Computed properties of Cd4S2TeSe (P1)

This crystal was modelled from Cd2SSe (Pmn21; itself made from CdS by substitution) by replacing 50% of the Se by Te in an ordered pattern, then rearranging the S and Te atoms into a pattern of space group P1.

We optimised the atoms and lattice with plane-wave r2SCAN in VASP. We then ran the hybrid PBE0@PBE (GPAW) on the result.

Computing times, on virtual CPUs of a shared Intel Xeon server
Method | k-points | One run
r2SCAN (VASP) | 4×4×3 | not given
r2SCAN (GPAW) | 4×4×3 | 21 min on 8 CPUs
TPSS (VASP) | 4×4×3 | not given
PBE0@PBE (GPAW) | 2×2×2 | 3.3 min on 4 CPUs
One run is the wall time to compute the 16-atom cell from scratch, at fixed geometry with those k-points, plus any analysis of its bands, orbitals and charges, which differs between methods.

Spin-orbit coupling is left out of the properties listed below, though the crystal holds Te. The formation energy's elemental references include the S8 molecule.

The crystal is triclinic (P1). Its primitive cell in POSCAR format:
Cd4S2TeSe
1.0
-4.3229 0.0002 -6.0997
4.3287 -0.0016 -6.1039
0.0018 -8.6523 -0.001
S Te Se Cd
4 2 2 8
Direct
0.8746 0.8765 0.3736
0.376 0.3717 0.3733
0.3734 0.8776 0.6178
0.8733 0.878 0.8762
0.8758 0.3728 0.6193
0.3763 0.3733 0.8766
0.3747 0.8772 0.1305
0.8773 0.3714 0.1329
0.9941 0.9939 0.125
0.5047 0.5024 0.1438
0.5055 0.0058 0.3812
0.0157 0.5139 0.3651
0.0075 0.9749 0.6247
0.4818 0.5176 0.6061
0.5076 0.9749 0.8667
0.9816 0.5181 0.8871

At 0 K, the machine-learned potential SevenNet-0 finds no imaginary vibration at the zone centre. In r2SCAN another ordering, of space group Pm, lies 5 meV/atom lower.

Property | r2SCAN | PBE0@PBE
Band gap (eV) | 0.95 | 2.00
Formation energy (eV/atom) | −0.703 | n/a
Volume per atom (Å³) | 28.55 | n/a
Harmonic-mean electron mass (m_e) | 0.115 | n/a

In r2SCAN the gap is direct in this ordered cell; the valence edge is mainly Te p and S p; the conduction edge is mainly Cd s and S s. Local-orbital LDA in the program SIESTA disagrees on the band gap, giving 0.40 eV. PBEsol in the program VASP disagrees on the formation energy, giving −0.522 eV/atom.